Computed properties of CuHg2AlSe4 (Pmn21)

This crystal was built from CuHg2AlTe4 (Pmn21) by replacing Te by Se.

Method
r2SCAN: meta-GGA DFT (VASP), gave the structure
HSE06: hybrid DFT (VASP), at the r2SCAN geometry
PBEsol: plane-wave DFT (Quantum ESPRESSO), relaxed for itself
PET-OMat-S: machine-learned potential, relaxed for itself

Computing times, on virtual CPUs of a shared Intel Xeon server
Method | k-points | One run
r2SCAN (VASP) | 3×3×4 | not given
r2SCAN (GPAW) | 3×3×4 | 15 min on 8 CPUs
PBEsol (Quantum ESPRESSO) | 3×3×4 | not given
r2SCAN-L (VASP) | 3×3×4 | not given
B1WC (VASP) | 2×2×2 | not given
HSE06 (VASP) | 2×2×2 | not given
PET-OMat-S | n/a | under 1 s on 1 CPU
One run is the wall time to compute the 16-atom cell from scratch, at fixed geometry with those k-points, plus any analysis of its bands, orbitals and charges, which differs between methods.

Spin-orbit coupling is left out of the properties listed below, though the crystal holds Hg.

Properties
Property | r2SCAN | HSE06 | PBEsol | PET-OMat-S
Band gap (eV) | 0.20 | 0.90 | 0.00 | n/a
Formation energy (eV/atom) | −0.491 | n/a | −0.383 | −0.404
Volume per atom (Å³) | 25.33 | n/a | 24.81 | 26.16
Bulk modulus (GPa) | n/a | n/a | n/a | 50

The r2SCAN gap is so narrow that the bands may be crossed or inverted.

Stability
At 0 K, PET-OMat-S finds no imaginary vibration in a supercell of 32 atoms.

Structure
data_CuHg2AlSe4
_symmetry_space_group_name_H-M 'Pmn21'
_symmetry_Int_Tables_number 31
_cell_length_a 8.197
_cell_length_b 7.225
_cell_length_c 6.844
_cell_angle_alpha 90
_cell_angle_beta 90
_cell_angle_gamma 90
loop_
_atom_site_label
_atom_site_fract_x
_atom_site_fract_y
_atom_site_fract_z
Al1 0 0.1677 0.4999
Cu1 0 0.846 0.9979
Se1 0 0.8667 0.3516
Se2 0 0.1469 0.8499
Se3 0.2507 0.3163 0.4003
Hg1 0.2538 0.3259 0.01

Al has 4 Se at 2.40 to 2.42 Å; Cu has 4 Se at 2.40 to 2.45 Å; Hg has 4 Se at 2.67 to 2.69 Å.